VMo2TaS8 (Pmm2)

The starting structure is that of MoS2 (P6_3/mmc), with 1/4 of the Mo replaced by V and 1/4 of the Mo replaced by Ta in one ordered arrangement.

The geometry is from rVV10 (420 eV cutoff) under symmetry constraints. Values from the hybrid HSE06+D3(BJ) and r2SCAN+D3(BJ) follow a separate relaxation.

Computing times, on virtual CPUs of a shared Intel Xeon server
Method | k-points | One run
rVV10 | 10×3×6 | 2.6 min on 1 CPU
r2SCAN+D3(BJ) | 10×3×6 | 2 min on 1 CPU
HSE06+D3(BJ) | 10×3×6 | 2.3 min on 12 CPUs
PBEsol+DMFT (w2dynamics) | 10×6×4 | not given
One run is the wall time to compute the 12-atom cell from scratch, at fixed geometry with those k-points, plus any analysis of its bands, orbitals and charges, which differs between methods. DMFT's k-points and times are for primitive cells, which can have fewer atoms, and one run covers its bands and all the iterations of its loop.

The formation energy's elemental references include the S8 molecule. HSE06+D3(BJ): In tests on layered crystals, this functional made a layer's own lattice about 1% too small, and put the layers about 3% too close. HSE06+D3(BJ) tends to make a metal's bands too wide and its moments too large, so a GGA is often nearer to measurement. The density of states is a broadened average over interpolated bands, and can be 20% or more from the value at the Fermi level itself. The geometry comes from the rVV10 functional, which tends to make lattice constants too large, by up to about 3%.

The crystal is orthorhombic, Pmm2 (No. 25), with a = 3.258 Å, b = 12.212 Å, c = 5.655 Å. Its sites are S 2h (1/2, 0.3715, 0.829), 2g (0, 0.1245, 0.661), 2g (0, 0.3699, 0.336), 2h (1/2, 0.1226, 0.173); V 1a (0, 0, 0.331); Mo 1c (1/2, 0, 0.835), 1b (0, 1/2, 0.665); Ta 1d (1/2, 1/2, 0.169).

At 0 K, rVV10 finds no imaginary vibration at the zone centre.

Property | rVV10 | HSE06+D3(BJ) | r2SCAN+D3(BJ)
Formation energy (eV/atom) | −1.003 | −1.100 | n/a
Volume per atom (Å³) | 18.75 | 16.84 | 18.08
Bulk modulus (GPa) | 55 | n/a | 58
Density of states within 0.4 eV of E_F (states/eV per atom) | 0.55 | 0.31 | 0.47
Shear modulus (GPa) | 29 | n/a | 35
Highest phonon at Γ (cm⁻¹) | 403 | n/a | 430

It has no band gap in rVV10, and the states at the Fermi level are mainly Mo d, S p and V d. It has none in HSE06+D3(BJ) either. Dynamical mean-field theory (PBEsol+DMFT in w2dynamics; U = 3.2 eV and J = 0.53 eV on Mo d; U = 4.9 eV and J = 0.64 eV on V d; a static U of 3 eV on S p) describes the paramagnet at 600 K. Such results depend on U and J, and some true Mott insulators stay metals. The paramagnet is a Fermi liquid. It has a mass enhancement of 1.2 and no large unscreened d moment.